Cd5STeSe3 (Cm)

This crystal was modelled from Pb5SSe4 (I4/m; itself made from PbSe by substitution) by replacing Pb by Cd, then replacing 25% of the Se by Te in an ordered pattern.

Structure relaxed by r2SCAN in the program VASP. Relaxed separately: PBEsol (GPAW) and the machine-learned potential MACE-MPA-0.

Computing times, on virtual CPUs of a shared Intel Xeon server
Method | k-points | One run
r2SCAN (VASP) | 7×7×7 | not given
r2SCAN (GPAW) | 7×7×7 | 11 min on 8 CPUs
PBEsol (GPAW) | 7×7×7 | 4.3 min on 8 CPUs
MACE-MPA-0 | n/a | under 1 s on 1 CPU
One run is the wall time to compute the 10-atom cell from scratch, at fixed geometry with those k-points, plus any analysis of its bands, orbitals and charges, which differs between methods.

A machine-learned potential finds that this structure, once disturbed, distorts and gains at least 15 meV per atom. The formation energy's elemental references include the S8 molecule. The density of states is a broadened average over interpolated bands, and can be 20% or more from the value at the Fermi level itself.

The crystal is monoclinic (Cm). Its primitive cell in POSCAR format:
Cd5STeSe3
1.0
-4.5217 4.5206 2.873
4.5217 -4.5206 2.873
4.5362 4.5351 -2.873
S Te Se Cd
1 1 3 5
Direct
0.4978 0.4988 0.9965
0.3018 0.1007 0.4025
0.9022 0.2963 0.1986
0.1038 0.7033 0.8071
0.6997 0.9006 0.6003
0.9883 0.9951 0.9834
0.6093 0.2147 0.824
0.2032 0.4146 0.6178
0.7871 0.5964 0.3835
0.4068 0.7795 0.1863

Method | Formation energy (eV/atom) | Volume per atom (Å³) | Density of states within 0.4 eV of E_F (states/eV per atom)
r2SCAN | −0.587 | 23.57 | 0.25
PBEsol | −0.425 | 22.63 | 0.31
MACE-MPA-0 | −0.442 | 24.16 | n/a

It has no band gap in r2SCAN, and the states at the Fermi level are mainly Se p and Te p.

At 0 K, MACE-MPA-0 finds a vibration that is very soft or unstable.